Relaxed structures: Pd8AgZn2

One point defect at a time was put into Pd8AgZn2: Ag-on-Pd antisite (site 1 of 4); Pd vacancy (site 2 of 4); H interstitial. The perfect cell has 33 atoms. Its lattice was held, and the atoms relaxed.

Pd8AgZn2 (C2/m), relaxed in PBEsol:
{"group": "C2/m", "cell": {"a": 13.73, "b": 3.916, "c": 6.217, "beta": 107.81}, "sites": [["Ag", "2a", 0, 0, 0], ["Pd", "4i", 0.0467, 0.5, 0.7262], ["Pd", "4i", 0.0984, 0, 0.4646], ["Pd", "4i", 0.1446, 0.5, 0.2027], ["Pd", "4i", 0.1821, 0, 0.9166], ["Zn", "4i", 0.2254, 0.5, 0.6468]]}

A neutral Ag-on-Pd antisite (site 1 of 4) in Pd8AgZn2 (C2/m), 33-atom cell, relaxed in r2SCAN:
33
Lattice="1.9637 -3.9613 -5.9852 -4.9243 1.9807 -5.9416 6.888 5.942 -0.0435" pbc="T T T"
Pd -1.343 -0.017 -10.688
Pd 2.736 1.962 -10.336
Zn 0.131 1.974 -9.84
Ag 4.31 3.962 -9.204
Pd 1.505 0.002 -8.767
Pd 1.472 3.961 -8.764
Zn -1.118 0.035 -8.053
Zn 5.768 1.948 -8.088
Pd 3.143 1.967 -7.619
Pd 3.14 5.955 -7.623
Pd 0.343 -1.979 -7.225
Pd 0.361 1.987 -7.196
Pd 4.637 -0.008 -6.487
Pd 4.641 3.964 -6.492
Pd -2.261 1.988 -6.449
Ag 1.97 -0.01 -5.984
Ag 1.98 3.966 -5.987
Pd -0.702 0.009 -5.488
Pd 6.187 1.979 -5.517
Pd -0.7 3.953 -5.484
Pd 3.583 1.978 -4.761
Pd 3.584 5.963 -4.746
Pd 0.765 -1.965 -4.356
Pd 0.812 1.982 -4.348
Zn -1.764 1.983 -3.881
Zn 5.054 3.966 -3.902
Pd 2.42 -0.008 -3.204
Pd 2.429 3.969 -3.203
Pd -0.466 -0.001 -2.79
Zn 3.776 1.978 -2.125
Pd 1.173 1.981 -1.645
Pd 5.283 3.953 -1.256
Ag -0.009 0.006 -0.02

A neutral Ag-on-Pd antisite (site 1 of 4) in Pd8AgZn2 (C2/m), 33-atom cell, relaxed in PBEsol:
33
Lattice="1.9105 -3.9158 -5.916 -4.9547 1.9579 -5.9267 6.8652 5.8737 0.0107" pbc="T T T"
Pd -1.437 -0.009 -10.63
Pd 2.649 1.941 -10.217
Zn 0.046 1.954 -9.746
Ag 4.231 3.916 -9.092
Pd 1.446 0.001 -8.667
Pd 1.42 3.916 -8.664
Zn -1.173 0.029 -7.998
Zn 5.691 1.929 -7.981
Pd 3.069 1.944 -7.528
Pd 3.068 5.887 -7.53
Pd 0.303 -1.958 -7.13
Pd 0.317 1.962 -7.11
Pd 4.575 -0.005 -6.406
Pd -2.298 1.965 -6.419
Pd 4.578 3.916 -6.405
Ag 1.915 -0.008 -5.915
Ag 1.924 3.918 -5.918
Pd -0.746 0.007 -5.433
Pd 6.12 1.955 -5.409
Pd -0.744 3.909 -5.431
Pd 3.517 1.955 -4.713
Pd 3.519 5.887 -4.705
Pd 0.732 -1.944 -4.304
Pd 0.769 1.959 -4.3
Zn -1.811 1.96 -3.851
Zn 4.999 3.92 -3.821
Pd 2.371 -0.006 -3.165
Pd 2.377 3.921 -3.166
Pd -0.469 0.001 -2.758
Zn 3.758 1.956 -2.083
Pd 1.156 1.959 -1.622
Pd 5.271 3.91 -1.183
Ag -0.007 0.006 -0.013

A neutral Pd vacancy (site 2 of 4) in Pd8AgZn2 (C2/m), 33-atom cell, relaxed in r2SCAN:
32
Lattice="1.9637 -3.9613 -5.9852 -4.9243 1.9807 -5.9416 6.888 5.942 -0.0435" pbc="T T T"
Pd -1.333 -0.002 -10.699
Pd 2.759 2.021 -10.322
Zn 0.155 1.99 -9.848
Pd 4.441 3.98 -9.046
Pd 1.504 0.002 -8.763
Pd 1.534 3.98 -8.771
Zn -1.119 0.046 -8.074
Zn 5.75 1.93 -8.122
Pd 3.182 1.993 -7.6
Pd 3.187 5.946 -7.583
Pd 0.23 -1.993 -7.221
Pd 0.378 2.004 -7.2
Pd 4.63 -0.014 -6.5
Pd -2.239 1.997 -6.433
Ag 1.946 -3.938 -5.964
Ag 1.935 -0.033 -5.993
Ag 2.095 3.97 -6.002
Pd 6.116 2.038 -5.558
Pd -0.771 -0.079 -5.521
Pd -0.649 3.977 -5.481
Pd 3.556 1.952 -4.768
Pd 3.565 5.975 -4.745
Pd 0.768 1.955 -4.372
Pd 0.78 -1.997 -4.331
Zn 5.031 3.95 -3.994
Zn -1.815 1.985 -3.847
Pd 2.407 -0.007 -3.195
Pd 2.405 3.949 -3.229
Pd -0.485 -0.021 -2.794
Zn 3.778 1.987 -2.126
Pd 1.146 1.965 -1.652
Pd 5.298 3.951 -1.256

A neutral Pd vacancy (site 2 of 4) in Pd8AgZn2 (C2/m), 33-atom cell, relaxed in PBEsol:
32
Lattice="1.9105 -3.9158 -5.916 -4.9547 1.9579 -5.9267 6.8652 5.8737 0.0107" pbc="T T T"
Pd -1.431 -0.003 -10.635
Pd 2.671 1.988 -10.206
Zn 0.068 1.965 -9.751
Pd 4.331 3.932 -8.958
Pd 1.446 0 -8.664
Pd 1.475 3.931 -8.668
Zn -1.177 0.033 -8.009
Zn 5.673 1.921 -8.004
Pd 3.106 1.969 -7.513
Pd 3.108 5.876 -7.5
Pd 0.2 -1.968 -7.129
Pd 0.332 1.976 -7.111
Pd 4.566 -0.011 -6.412
Pd -2.284 1.97 -6.405
Ag 1.894 -3.895 -5.897
Ag 1.886 -0.029 -5.924
Ag 2.027 3.924 -5.93
Pd -0.802 -0.063 -5.461
Pd 6.061 2.004 -5.445
Pd -0.702 3.928 -5.429
Pd 3.496 1.933 -4.722
Pd 3.503 5.905 -4.702
Pd 0.742 -1.971 -4.287
Pd 0.739 1.94 -4.319
Zn 4.978 3.907 -3.913
Zn -1.848 1.962 -3.822
Pd 2.361 -0.008 -3.159
Pd 2.366 3.907 -3.187
Pd -0.487 -0.017 -2.76
Zn 3.761 1.963 -2.086
Pd 1.135 1.945 -1.629
Pd 5.282 3.908 -1.184

A neutral H interstitial in Pd8AgZn2 (C2/m), 33-atom cell, relaxed in r2SCAN:
34
Lattice="1.9637 -3.9613 -5.9852 -4.9243 1.9807 -5.9416 6.888 5.942 -0.0435" pbc="T T T"
Ag 3.89 3.958 -11.927
Pd -1.387 0.001 -10.66
Pd 2.712 1.971 -10.286
Zn 0.1 1.956 -9.786
Pd 4.377 3.965 -9.167
Pd 1.484 0.004 -8.707
Pd 1.428 3.958 -8.73
Zn 5.727 1.983 -8.057
Zn -1.164 0.002 -8.014
H 3.078 3.962 -7.874
Pd 3.102 1.987 -7.564
Pd 3.096 5.934 -7.572
Pd 0.326 -1.975 -7.156
Pd 0.305 1.973 -7.147
Pd 4.596 0.004 -6.426
Pd -2.298 1.978 -6.388
Pd 4.614 3.962 -6.421
Ag 1.934 0.011 -5.926
Ag 1.92 3.954 -5.892
Pd 6.155 1.978 -5.474
Pd -0.735 0.009 -5.423
Pd -0.743 3.954 -5.418
Pd 3.564 1.975 -4.673
Pd 3.549 5.948 -4.704
Pd 0.744 -1.97 -4.308
Pd 0.763 1.978 -4.279
Zn -1.836 1.987 -3.809
Zn 5.025 3.98 -3.845
Pd 2.386 -0.01 -3.142
Pd 2.398 3.968 -3.135
Pd -0.491 0 -2.727
Zn 3.736 1.976 -2.053
Pd 1.146 1.983 -1.581
Pd 5.227 3.963 -1.21

A neutral H interstitial in Pd8AgZn2 (C2/m), 33-atom cell, relaxed in PBEsol:
34
Lattice="1.9105 -3.9158 -5.916 -4.9547 1.9579 -5.9267 6.8652 5.8737 0.0107" pbc="T T T"
Ag 3.783 3.915 -11.789
Pd -1.481 0.006 -10.597
Pd 2.624 1.95 -10.17
Zn 0.016 1.942 -9.693
Pd 4.278 3.919 -9.066
Pd 1.421 0.003 -8.612
Pd 1.38 3.914 -8.628
Zn -1.217 0.002 -7.959
Zn 5.651 1.958 -7.948
H 3.048 3.917 -7.69
Pd 3.03 1.955 -7.478
Pd 3.025 5.875 -7.485
Pd 0.283 -1.954 -7.07
Pd 0.264 1.95 -7.062
Pd -2.336 1.957 -6.36
Pd 4.534 0.002 -6.345
Pd 4.551 3.916 -6.34
Ag 1.878 0.007 -5.861
Ag 1.863 3.909 -5.829
Pd -0.78 0.007 -5.373
Pd 6.086 1.955 -5.366
Pd -0.788 3.91 -5.368
Pd 3.483 5.876 -4.659
Pd 3.491 1.952 -4.637
Pd 0.709 -1.948 -4.261
Pd 0.723 1.955 -4.236
Zn -1.875 1.964 -3.785
Zn 4.97 3.928 -3.765
Pd 2.337 -0.006 -3.108
Pd 2.347 3.919 -3.102
Pd -0.498 -0.001 -2.7
Zn 3.723 1.954 -2.018
Pd 1.129 1.96 -1.564
Pd 5.217 3.919 -1.137
